Au4GaAl3 (P4/mmm)

Au4GaAl3 was built from Rh4GaAl3 (P4/mmm) by replacing Rh by Au.

How was it computed?
Our DFT code relaxed the cell in r2SCAN, with our DFT code's soft PAW datasets, plane waves to 500 eV, Gaussian smearing of 0.1 eV. A copy was also relaxed with PBEsol (our DFT code), the machine-learned potential MACE-MPA-0 and MS1 (VASP).

Computing times, on virtual CPUs of a shared AMD EPYC server
Method | k-points | One run
r2SCAN (our DFT code) | 9×9×6 | 56 s on 1 CPU
r2SCAN (VASP) | 9×9×6 | not given
PBEsol (our DFT code) | 9×9×6 | 34 s on 1 CPU
MS1 (VASP) | 9×9×6 | not given
SCAN (VASP) | 9×9×6 | not given
HSE06 (our DFT code) | 7×7×5 | 46 s on 4 CPUs
MACE-MPA-0 | n/a | under 1 s on 1 CPU
One run is the wall time to compute the 8-atom cell from scratch, at fixed geometry with those k-points, plus any analysis of its bands, orbitals and charges, which differs between methods.

A machine-learned potential finds that this structure, once disturbed, distorts and gains at least 146 meV per atom. MS1 is a meta-GGA “made simple”, with one fitted parameter. The density of states is a broadened average over interpolated bands, and can be 20% or more from the value at the Fermi level itself.

Where are the atoms?
The crystal is tetragonal (P4/mmm). Its primitive cell in extended XYZ format, in Å:
8
Lattice="4.356 0 0 0 4.356 0 0 0 6.9438" pbc="T T T"
Al 0 0 3.472
Al 2.178 2.178 0
Al 2.178 2.178 3.472
Ga 0 0 0
Au 0 2.178 1.808
Au 0 2.178 5.135
Au 2.178 0 1.808
Au 2.178 0 5.135

What does the calculation predict?
Formation energy (eV/atom): r2SCAN gives −0.163, PBEsol gives −0.233, MACE-MPA-0 gives −0.216, MS1 gives −0.340
Volume per atom (Å³): r2SCAN gives 16.47, PBEsol gives 16.32, MACE-MPA-0 gives 17.04, MS1 gives 16.11
Density of states at E_F (states/eV per atom): r2SCAN gives 0.32, PBEsol gives 0.35, MS1 gives 0.32

It has no band gap in r2SCAN. It has none in HSE06 either.

What is known of its stability?
At 0 K, PBEsol finds it unstable against strain.